Computed properties of Zr2Pd3PtSi4 (C222)

Zr2Pd3PtSi4 was modelled from ZrNi2Si2 (I4/mmm) by replacing Ni by Pt, then replacing 75% of the Pt by Pd in an ordered pattern.

How was it computed?
r2SCAN: meta-GGA DFT (VASP), gave the structure
PBEsol: plane-wave DFT (VASP), relaxed for itself
MACE-MPA-0: machine-learned potential, relaxed for itself

Computing times, on virtual CPUs of a shared Intel Xeon server
Method | k-points | One run
r2SCAN (VASP) | 8×8×8 | 4 min on 4 CPUs
PBEsol (VASP) | 8×8×8 | 3.5 min on 2 CPUs
MACE-MPA-0 | n/a | under 1 s on 1 CPU
One run is the wall time to compute the 10-atom cell from scratch, at fixed geometry with those k-points, plus any analysis of its bands, orbitals and charges, which differs between methods.

The density of states is a broadened average over interpolated bands, and can be 20% or more from the value at the Fermi level itself. The k-mesh alone changes the proportions of a cell here by 2.8%, so axial ratios and single lattice constants are uncertain by about that much.

Where are the atoms?
{"space_group": "C222 (No. 21)", "abc_angstrom": [5.588, 10.173, 5.588], "angles": [90, 90, 90], "sites": [["Si", "8l", 0.2509, 0.1383, 0.2495], ["Pd", "2c", 0, 0.5, 0.5], ["Pd", "2a", 0, 0, 0], ["Pd", "2b", 0, 0.5, 0], ["Pt", "2d", 0, 0, 0.5], ["Zr", "4k", 0.25, 0.25, 0.75]]}

What does the calculation predict?
Property | Method and value
Formation energy (eV/atom) | r2SCAN gives −0.841, PBEsol gives −0.882, MACE-MPA-0 gives −0.839
Volume per atom (Å³) | r2SCAN gives 15.88, PBEsol gives 15.62, MACE-MPA-0 gives 15.80
Bulk modulus (GPa) | MACE-MPA-0 gives 171
Density of states within 0.4 eV of E_F (states/eV per atom) | r2SCAN gives 0.49, PBEsol gives 0.53

It has no band gap in r2SCAN, and the states at the Fermi level are mainly Pd d and Zr d.

What is known of its stability?
At 0 K, MACE-MPA-0 finds no imaginary vibration in a supercell of 80 atoms. Its r2SCAN energy of mixing from ZrPt2Si2 and ZrPd2Si2 in the I4/mmm structure is −7 meV/atom.